Ga2AlBN4 (Pmm2)

The starting structure is that of BN (P-6m2), with 1/2 of the B replaced by Ga and 1/4 of the B replaced by Al in one ordered arrangement.

The geometry is from r2SCAN+D3(BJ) (our DFT code, 500 eV cutoff) under symmetry constraints. Single-point runs followed with the hybrid HSE06@PBE (GPAW). Values from rVV10 (our DFT code) and the machine-learned potential MACE-MPA-0+D3(BJ) follow a separate relaxation.

Computing times, on virtual CPUs of a shared Intel Xeon (Granite Rapids) server
Method | k-points | One run
r2SCAN+D3(BJ) (our DFT code) | 8×4×5 | 73 s on 1 CPU
r2SCAN+D3(BJ) (VASP) | 8×4×5 | not given
rVV10 (our DFT code) | 8×4×5 | 41 s on 1 CPU
r2SCAN+D4 (VASP) | 8×4×5 | not given
HSE06@PBE (GPAW) | 5×2×3 | not given
MACE-MPA-0+D3(BJ) | n/a | under 1 s on 1 CPU
One run is the wall time to compute the 8-atom cell from scratch, at fixed geometry with those k-points, plus any analysis of its bands, orbitals and charges, which differs between methods.

A machine-learned potential finds that this structure, once disturbed, distorts and gains at least 443 meV per atom.

Orthorhombic, Pmm2 (No. 25), with a = 3.016 Å, b = 6.029 Å, c = 5.287 Å
B 1b (0, 1/2, 0.154)
N 1c (1/2, 0, 0.668), 1b (0, 1/2, 0.874), 1a (0, 0, 0.166), 1d (1/2, 1/2, 0.304)
Al 1d (1/2, 1/2, 0.671)
Ga 1c (1/2, 0, 0.001), 1a (0, 0, 0.495)

Al has 3 N at 1.85 to 1.94 Å; Ga has 3 N at 1.74 to 1.77 Å; B has 3 N at 1.48 to 1.70 Å.

Property | r2SCAN+D3(BJ) | HSE06@PBE | rVV10 | MACE-MPA-0+D3(BJ)
Band gap (eV) | 2.66 | 3.44 | 1.91 | n/a
Formation energy (eV/atom) | −0.415 | n/a | −0.320 | −0.383
Volume per atom (Å³) | 12.02 | n/a | 12.88 | 11.71
Harmonic-mean electron mass (m_e) | 0.300 | n/a | 0.280 | n/a
Harmonic-mean hole mass (m_e) | 1.49 | n/a | n/a | n/a
Highest TO phonon at Γ (cm⁻¹) | n/a | n/a | 1000 | 1050

In r2SCAN+D3(BJ) the gap is indirect; the valence edge is mainly N p.

At 0 K, rVV10 finds it unstable, with imaginary vibration at the zone centre (down to 271i cm⁻¹).